Relaxed structures: Ga4NP3

In Ga4NP3, one P atom in 12 (site 2 of 3) was replaced by Si, Se or Sb. All runs used one cell of 32 atoms, in which the atoms and the lattice relaxed.

Si substituting for P (site 2 of 3) in Ga4NP3 (R3m), 1 in 12, spin-polarized, relaxed in r2SCAN (VASP):
{"group": "R3m", "cell": {"a": 7.399, "c": 36.568}, "sites": [["Ga", "3a", 0, 0, 0.2437], ["Ga", "3a", 0, 0, 0.5078], ["Ga", "3a", 0, 0, 0.7514], ["Ga", "3a", 0, 0, 0.9977], ["Ga", "9b", 0.0013, 0.5006, 0.9975], ["Ga", "9b", 0.0014, 0.5007, 0.2433], ["Ga", "9b", 0.1668, 0.3335, 0.8426], ["Ga", "9b", 0.1669, 0.3337, 0.0856], ["N", "3a", 0, 0, 0.5615], ["N", "9b", 0.1687, 0.3374, 0.8959], ["P", "3a", 0, 0, 0.0621], ["P", "3a", 0, 0, 0.3075], ["P", "9b", 0.0003, 0.5002, 0.3077], ["P", "9b", 0.0008, 0.5004, 0.8168], ["P", "9b", 0.0009, 0.5004, 0.0615], ["Si", "3a", 0, 0, 0.8154]]}

Si substituting for P (site 2 of 3) in Ga4NP3 (R3m), 1 in 12, spin-polarized, relaxed in PBEsol (VASP):
{"group": "R3m", "cell": {"a": 7.376, "c": 36.528}, "sites": [["Ga", "3a", 0, 0, 0.2565], ["Ga", "3a", 0, 0, 0.5023], ["Ga", "3a", 0, 0, 0.7488], ["Ga", "3a", 0, 0, 0.9919], ["Ga", "9b", 0.0003, 0.5001, 0.7476], ["Ga", "9b", 0.1667, 0.3334, 0.3239], ["Ga", "9b", 0.1672, 0.3344, 0.5902], ["Ga", "9b", 0.1674, 0.3348, 0.8358], ["N", "3a", 0, 0, 0.9384], ["N", "9b", 0.004, 0.502, 0.9374], ["P", "3a", 0, 0, 0.1926], ["P", "3a", 0, 0, 0.4379], ["P", "9b", 0.1668, 0.3337, 0.5257], ["P", "9b", 0.1672, 0.3343, 0.0166], ["P", "9b", 0.1672, 0.3345, 0.7719], ["Si", "3a", 0, 0, 0.6848]]}

Se substituting for P (site 2 of 3) in Ga4NP3 (R3m), 1 in 12, relaxed in r2SCAN (VASP):
{"group": "R3m", "cell": {"a": 7.462, "c": 36.488}, "sites": [["Ga", "3a", 0, 0, 0.243], ["Ga", "3a", 0, 0, 0.5096], ["Ga", "3a", 0, 0, 0.7473], ["Ga", "3a", 0, 0, 0.9973], ["Ga", "9b", 0.0003, 0.5002, 0.997], ["Ga", "9b", 0.0023, 0.5012, 0.7525], ["Ga", "9b", 0.1669, 0.3339, 0.576], ["Ga", "9b", 0.1756, 0.3512, 0.8433], ["N", "3a", 0, 0, 0.5625], ["N", "9b", 0.0039, 0.5019, 0.5623], ["P", "3a", 0, 0, 0.0622], ["P", "3a", 0, 0, 0.3077], ["P", "9b", 0.0049, 0.5024, 0.062], ["P", "9b", 0.1668, 0.3336, 0.6412], ["P", "9b", 0.1683, 0.3365, 0.1504], ["Se", "3a", 0, 0, 0.8159]]}

Se substituting for P (site 2 of 3) in Ga4NP3 (R3m), 1 in 12, relaxed in PBEsol (VASP):
{"group": "R3m", "cell": {"a": 7.44, "c": 36.433}, "sites": [["Ga", "3a", 0, 0, 0.2428], ["Ga", "3a", 0, 0, 0.5098], ["Ga", "3a", 0, 0, 0.7473], ["Ga", "3a", 0, 0, 0.9974], ["Ga", "9b", 0.0003, 0.5002, 0.997], ["Ga", "9b", 0.0024, 0.5012, 0.7526], ["Ga", "9b", 0.1669, 0.3338, 0.5759], ["Ga", "9b", 0.1756, 0.3512, 0.8434], ["N", "3a", 0, 0, 0.5627], ["N", "9b", 0.0036, 0.5018, 0.5624], ["P", "3a", 0, 0, 0.0622], ["P", "3a", 0, 0, 0.3076], ["P", "9b", 0.0054, 0.5027, 0.0619], ["P", "9b", 0.1668, 0.3336, 0.6411], ["P", "9b", 0.1685, 0.337, 0.1504], ["Se", "3a", 0, 0, 0.8158]]}

Sb substituting for P (site 2 of 3) in Ga4NP3 (R3m), 1 in 12, relaxed in r2SCAN (VASP):
{"group": "R3m", "cell": {"a": 7.475, "c": 36.655}, "sites": [["Ga", "3a", 0, 0, 0.2558], ["Ga", "3a", 0, 0, 0.5024], ["Ga", "3a", 0, 0, 0.7547], ["Ga", "3a", 0, 0, 0.9916], ["Ga", "9b", 0.0175, 0.5088, 0.9899], ["Ga", "9b", 0.1675, 0.335, 0.0807], ["Ga", "9b", 0.1679, 0.3358, 0.5899], ["Ga", "9b", 0.1681, 0.3361, 0.8363], ["N", "3a", 0, 0, 0.938], ["N", "9b", 0.0068, 0.5034, 0.9369], ["P", "3a", 0, 0, 0.1925], ["P", "3a", 0, 0, 0.4377], ["P", "9b", 0.0003, 0.5002, 0.6827], ["P", "9b", 0.1668, 0.3335, 0.5253], ["P", "9b", 0.17, 0.34, 0.7723], ["Sb", "3a", 0, 0, 0.6853]]}

Sb substituting for P (site 2 of 3) in Ga4NP3 (R3m), 1 in 12, relaxed in PBEsol (VASP):
{"group": "R3m", "cell": {"a": 7.452, "c": 36.591}, "sites": [["Ga", "3a", 0, 0, 0.0023], ["Ga", "3a", 0, 0, 0.255], ["Ga", "3a", 0, 0, 0.4915], ["Ga", "3a", 0, 0, 0.756], ["Ga", "9b", 0.0172, 0.5086, 0.4898], ["Ga", "9b", 0.1676, 0.3352, 0.5805], ["Ga", "9b", 0.1676, 0.3353, 0.0901], ["Ga", "9b", 0.1681, 0.3363, 0.3363], ["N", "3a", 0, 0, 0.438], ["N", "9b", 0.0062, 0.5031, 0.4368], ["P", "3a", 0, 0, 0.6926], ["P", "3a", 0, 0, 0.9378], ["P", "9b", 0.0004, 0.5002, 0.1826], ["P", "9b", 0.1668, 0.3335, 0.0254], ["P", "9b", 0.1704, 0.3408, 0.2723], ["Sb", "3a", 0, 0, 0.1857]]}
